Orthorhombic HfNbN2 from first principles

This crystal was derived from TaNbN2 (Pmm2; itself made from NbN by substitution) by replacing Ta by Hf.

r2SCAN: meta-GGA DFT (our DFT code), gave the structure
PBEsol: plane-wave DFT (our DFT code), relaxed for itself

Computing times, on virtual CPUs of a shared AMD EPYC server
Method | k-points | One run
r2SCAN (our DFT code) | 14×14×8 | 1.7 min on 1 CPU
PBEsol (our DFT code) | 14×14×8 | 55 s on 1 CPU
TM (VASP) | 14×14×8 | not given
r2SCAN+SOC (our DFT code) | 14×14×8 | 4.1 min on 4 CPUs
HSE06 (our DFT code) | 11×11×7 | 76 s on 4 CPUs
HSE12s (our DFT code) | 11×11×7 | 90 s on 4 CPUs
PBEsol+DMFT (w2dynamics) | 18×18×10 | not given
One run is the wall time to compute the 4-atom cell from scratch, at fixed geometry with those k-points, plus any analysis of its bands, orbitals and charges, which differs between methods. DMFT's k-points and times are for primitive cells, which can have fewer atoms, and one run covers its bands and all the iterations of its loop.

The plasma energy is the unscreened one, from the bands' slopes on the Fermi surface, which was sampled on a fine grid of its own, and not on the k-mesh. It is not the plasmon's energy, which is shifted by transitions between bands. Among metals that have been measured, Drude fits to optical data mostly come within 10% of such values for simple and noble metals. They are up to about 40% lower for transition metals and their compounds, and lower still for strongly correlated ones. The mean over directions is a root mean square. Spin-orbit coupling can matter with Hf: in tests on metals with 5d elements, it lowered the plasma energy by 5% typically and 17% at most. The resistivity is only the part that phonons cause in a perfect, ordered crystal, by the Boltzmann equation with harmonic phonons and no thermal expansion. In tests, half of 74 compounds measured 1.1 to 2 times r2SCAN's value, or 1.2 to 2.1 times PBEsol's, in part from their defects. A quarter measured more, carbides often several times as much, and a few about a third less than was computed. Spin-orbit coupling is left out, and can matter with Hf: in tests with Ta, W, Re, Ir and Pt, leaving it out put the resistivity 4 to 36% low. The mean over directions is the inverse of the mean conductivity, and is near a polycrystal's value.

The crystal is orthorhombic (Pmm2). Its primitive cell in extended XYZ format, in Å:
4
Lattice="2.8817 0 0 0 3.0201 0 0 0 5.2235" pbc="T T T"
N 0 1.51 4.343
N 0 0 1.756
Nb 1.441 0 3.466
Hf 1.441 1.51 0.882

At 0 K, r2SCAN finds no imaginary vibration in a supercell of 160 atoms.

Property | r2SCAN | PBEsol
Formation energy (eV/atom) | −1.388 | −1.389
Volume per atom (Å³) | 11.37 | 11.15
Resistivity from phonons at 300 K (mean over directions), in μΩ cm | 37.9 | 27.7
Drude plasma energy (mean over directions), in eV | 4.06 | 4.13

It has no band gap in r2SCAN, and the states at the Fermi level are mainly Nb d and Hf d. It has none in HSE06 or HSE12s either. Dynamical mean-field theory (PBEsol+DMFT in w2dynamics; U = 3.1 eV and J = 0.48 eV on Nb d; a static U of 6 eV on N p) describes the paramagnet at 600 K. Such results depend on U and J, and some true Mott insulators stay metals. The paramagnet is a Fermi liquid. It has a mass enhancement of 1.1 and no large unscreened d moment.